Computed properties of Sn4Pb4SeSTe6 (P-1)

Sn4Pb4SeSTe6 was built from Sn2Ge2SeTe3 (C2/m; itself made from GeTe by substitution) by replacing 50% of the Se by S in an ordered pattern, then replacing Ge by Pb.

We optimised the atoms and lattice with plane-wave r2SCAN in VASP, keeping the symmetry. We then ran the hybrid HSE06 (VASP) on the result. For comparison we relaxed it with PBEsol (VASP).

Computing times, on virtual CPUs of a shared Intel Xeon server
Method | k-points | One run
r2SCAN (VASP) | 4×4×4 | not given
r2SCAN (GPAW) | 4×4×4 | 39 min on 8 CPUs
PBEsol (VASP) | 4×4×4 | not given
LAK (VASP) | 4×4×4 | not given
MS1 (VASP) | 4×4×4 | not given
HSE06 (VASP) | 2×2×2 | not given
HSE12s (VASP) | 2×2×2 | not given
One run is the wall time to compute the 16-atom cell from scratch, at fixed geometry with those k-points, plus any analysis of its bands, orbitals and charges, which differs between methods.

Spin-orbit coupling is left out of the properties listed below, though the crystal holds Pb and Te. The formation energy's elemental references include the S8 molecule.

{"space_group": "P-1 (No. 2)", "abc_angstrom": [7.764, 8.951, 8.952], "angles": [119.83, 106.7, 90.12], "sites": [["Pb", "2i", 0.2467, 0.8854, 0.2396], ["Pb", "2i", 0.2529, 0.3814, 0.7432], ["S", "1a", 0, 0, 0], ["Se", "1g", 0, 0.5, 0.5], ["Sn", "2i", 0.7721, 0.1319, 0.2466], ["Sn", "2i", 0.2302, 0.3609, 0.2473], ["Te", "1b", 0, 0, 0.5], ["Te", "1c", 0, 0.5, 0], ["Te", "2i", 0.5252, 0.259, 0.5027], ["Te", "2i", 0.5194, 0.7592, 0.0011]]}

At 0 K, the machine-learned potential PET-MAD-S 1.6 finds it unstable, with imaginary vibration at the zone centre (down to 81i cm⁻¹).

Method | Band gap (eV) | Formation energy (eV/atom) | Volume per atom (Å³)
r2SCAN | 0.44 | −0.403 | 31.81
HSE06 | 0.57 | n/a | n/a
PBEsol | 0.05 | −0.356 | 30.53

In r2SCAN the gap is direct; the valence edge is mainly Te p and Sn s; the conduction edge is mainly Sn p, Pb p and Te s.